Magnetic moments of CsRb2CrF7 (P4/mbm)

The starting structure is that of Cs3CrF7 (P4/mbm), with the Cs on one of its sites replaced by Rb.

Method
VASP relaxed the atoms and the lattice in PBE+U, with PBE PAW potentials (F, Cr_pv, Rb_sv, Cs_sv), a 520 eV cutoff, Gaussian smearing of 0.05 eV, U = 3.7 eV on Cr d and 3×3×4 k-points along the computed cell's own vectors. r2SCAN was run once at that geometry, with no U, from the same starting spins. Its potential for Cr has the 3p shell in the core. The spins are collinear and spin–orbit coupling is left out, so no moment has an orbital part. An atom's moment is the part within a sphere round it, so the atoms' moments needn't add up to the cell's. In a test, such moments on V to Ni lay typically 0.2 to 0.4 μB from measured ordered moments. In a test, a search of spin orders like the one below ended with antiparallel spins for three in four known antiferromagnets, and with parallel ones for seven in eight ferromagnets.

Computing times, on virtual CPUs of a shared server
Method | k-points | Work | Runs | Total CPU time
PBE+U (VASP) | 3×3×4 | 1 cell of 22 atoms, relaxed | 4 | 1.8 h
r2SCAN (VASP) | 3×3×4 | 1 cell of 22 atoms, fixed geometry | 1 | 64 min
A total includes any relaxation, mostly from another method's geometry, and further runs for band edges, spin states, other properties or references, whose cells and meshes can differ.

The PBE+U formation energy is against the pure elements, each relaxed by the same method but with no U on Cr. It includes the fitted corrections of Wang et al. (2021) that the Materials Project uses: −0.462 eV for each F and −1.999 eV for each Cr. In a test on known compounds, such values lay typically 0.05 eV per atom from measured enthalpies, and over 0.18 in one case of ten. It doesn't show whether the crystal is stable against other compounds.

Structure
The crystal is tetragonal, P4/mbm (No. 127), with a = 8.425 Å, c = 5.986 Å. These and the sites are of the conventional cell, and the computed one has 22 atoms.

Element | Site | Position | Spin moment in PBE+U (μB) | Spin moment in r2SCAN (μB)
F | 4g | 0.3412, 0.1588, 0 | 0.02 | 0.04
F | 8k | 0.1081, 0.3919, 0.2214 | −0.02 | −0.02
F | 2b | 0, 0, 1/2 | 0.00 | 0.00
Cr | 2d | 0, 1/2, 0 | 2.00 | 1.96
Rb | 4h | 0.3048, 0.1952, 1/2 | 0.00 | 0.00
Cs | 2a | 0, 0, 0 | 0.00 | 0.00

Results
Net spin moment of the 22-atom cell: PBE+U gives 4.00 μB, r2SCAN gives 4.01 μB
Formation energy: PBE+U gives −2.970 eV/atom
Volume: PBE+U gives 19.31 Å³ per atom

In PBE+U the state given has parallel spins, and a gap at the computed k-points. Its spins started with sizes of 4 μB on Cr. The crystal was first relaxed from a start with parallel spins, and one other pattern of signs was then tried at that geometry. The first state is the one given. The other had antiparallel spins that cancel, and lay within 1 meV per atom of Cr of it, above or below. So small a difference leaves the true order open. The relaxation kept the symmetry of the atoms and their starting spins. Any distortions of under 0.02 Å were then averaged out.